Relaxed structures: Si

One point defect at a time was put into pure Si: Si vacancy; Si interstitial; F interstitial. The perfect cell has 32 atoms. Its lattice was held, and the atoms relaxed.

A neutral Si interstitial in Si (Fd-3m), 32-atom cell, spin-polarized, relaxed in PBEsol (VASP):
{"group": "I-43m", "cell": {"a": 10.871}, "sites": [["Si", "2a", 0, 0, 0], ["Si", "8c", 0.1315, 0.1315, 0.8685], ["Si", "8c", 0.2442, 0.2442, 0.2442], ["Si", "12d", 0, 0.25, 0.5], ["Si", "12e", 0, 0, 0.2513], ["Si", "24g", 0.1241, 0.3753, 0.6247]]}

A neutral F interstitial in Si (Fd-3m), 32-atom cell, relaxed in PBEsol (VASP):
{"group": "C2", "cell": {"a": 10.871, "b": 15.375, "c": 9.415, "beta": 125.26}, "sites": [["F", "2a", 0, 0.3583, 0], ["Si", "4c", 0.0002, 0.5002, 0.625], ["Si", "4c", 0.0008, 0.2493, 0.3755], ["Si", "4c", 0.0028, 0.0003, 0.3772], ["Si", "4c", 0.0105, 0.747, 0.3828], ["Si", "4c", 0.1202, 0.8747, 0.3668], ["Si", "4c", 0.1243, 0.1246, 0.3742], ["Si", "4c", 0.1243, 0.8746, 0.1223], ["Si", "4c", 0.125, 0.6256, 0.1256], ["Si", "4c", 0.1252, 0.1253, 0.1259], ["Si", "4c", 0.1292, 0.6226, 0.3772], ["Si", "4c", 0.1304, 0.3751, 0.3903], ["Si", "4c", 0.1869, 0.3738, 0.1868], ["Si", "4c", 0.2346, 0.7441, 0.8657], ["Si", "4c", 0.2443, 0.0041, 0.8735], ["Si", "4c", 0.2488, 0.9998, 0.1254], ["Si", "4c", 0.2499, 0.2502, 0.8752]]}
